Relaxed structures: UCr4C4

In UCr4C4, every Cr atom was replaced by Fe or Mo. Each began in the structure of UCr4C4, and the atoms and the lattice relaxed within its symmetry.

UCr4C4 (I4/m), relaxed in PBEsol:
{"group": "I4/m", "cell": {"a": 7.864, "c": 2.971}, "sites": [["C", "8h", 0.0961, 0.2333, 0.5], ["Cr", "8h", 0.1351, 0.6774, 0.5], ["U", "2a", 0, 0, 0]]}

UCr4C4 (I4/m), relaxed in r2SCAN:
{"group": "I4/m", "cell": {"a": 7.911, "c": 3.007}, "sites": [["C", "8h", 0.0966, 0.2368, 0.5], ["Cr", "8h", 0.1357, 0.6794, 0.5], ["U", "2a", 0, 0, 0]]}

UCr4C4 (I4/m), relaxed in HSE06:
{"group": "I4/m", "cell": {"a": 7.843, "c": 2.967}, "sites": [["C", "8h", 0.098, 0.2361, 0.5], ["Cr", "8h", 0.1362, 0.6782, 0.5], ["U", "2a", 0, 0, 0]]}

UFe4C4 (I4/m), spin-polarized, relaxed in r2SCAN (doubtful):
{"group": "I4/m", "cell": {"a": 7.787, "c": 3.052}, "sites": [["C", "8h", 0.0967, 0.2363, 0.5], ["Fe", "8h", 0.1344, 0.6736, 0.5], ["U", "2a", 0, 0, 0]]}

UFe4C4 (I4/m), spin-polarized, relaxed in HSE06 (doubtful):
{"group": "I4/m", "cell": {"a": 7.803, "c": 3.118}, "sites": [["C", "8h", 0.0935, 0.2223, 0.5], ["Fe", "8h", 0.1337, 0.6672, 0.5], ["U", "2a", 0, 0, 0]]}

UMo4C4 (I4/m), relaxed in r2SCAN:
{"group": "I4/m", "cell": {"a": 8.383, "c": 3.105}, "sites": [["C", "8h", 0.0951, 0.2172, 0.5], ["Mo", "8h", 0.132, 0.6695, 0.5], ["U", "2a", 0, 0, 0]]}

UMo4C4 (I4/m), relaxed in HSE06:
{"group": "I4/m", "cell": {"a": 8.314, "c": 3.07}, "sites": [["C", "8h", 0.0935, 0.2144, 0.5], ["Mo", "8h", 0.134, 0.6675, 0.5], ["U", "2a", 0, 0, 0]]}
